Crystal record: Mo2O3S3 (C2/m)

The starting structure is that of WO3 (P4/nmm), with half of the O replaced by S and W replaced by Mo in one ordered arrangement.

How was it computed?
The geometry is from PBEsol (VASP, 520 eV cutoff) under symmetry constraints. Values from the machine-learned potential CHGNet 0.3.0 follow a separate relaxation.

Computing times, on virtual CPUs of a shared server
Method | k-points | One run
PBEsol (VASP) | 6×6×9 | not given
TPSS (Quantum ESPRESSO) | 6×6×9 | 6.7 min on 12 CPUs
CHGNet 0.3.0 | n/a | under 1 s on 1 CPU
One run is the wall time to compute the 8-atom cell from scratch, at fixed geometry with those k-points, plus any analysis of its bands, orbitals and charges, which differs between methods.

A machine-learned potential finds that this structure, once disturbed, distorts and gains at least 196 meV per atom. The formation energy's elemental references include the S8 molecule. The density of states is a broadened average over interpolated bands, and can be 20% or more from the value at the Fermi level itself.

Where are the atoms?
data_Mo2O3S3
_symmetry_space_group_name_H-M 'C2/m'
_symmetry_Int_Tables_number 12
_cell_length_a 8.463
_cell_length_b 9.336
_cell_length_c 3.761
_cell_angle_alpha 90
_cell_angle_beta 90.04
_cell_angle_gamma 90
loop_
_atom_site_label
_atom_site_fract_x
_atom_site_fract_y
_atom_site_fract_z
O1 0.2794 0 0.4974
O2 0 0.5 0
S1 0.25 0.25 0
S2 0 0 0
Mo1 0.7218 0 0.0075

What does the calculation predict?
Property | PBEsol | CHGNet 0.3.0
Formation energy (eV/atom) | −0.991 | n/a
Volume per atom (Å³) | 18.57 | 20.71
Density of states at E_F (states/eV per atom) | 0.34 | n/a

It has no band gap in PBEsol, and the states at the Fermi level are mainly S p and Mo d.

What is known of its stability?
At 0 K, CHGNet 0.3.0 finds it unstable, with imaginary vibration at the zone centre (down to 241i cm⁻¹).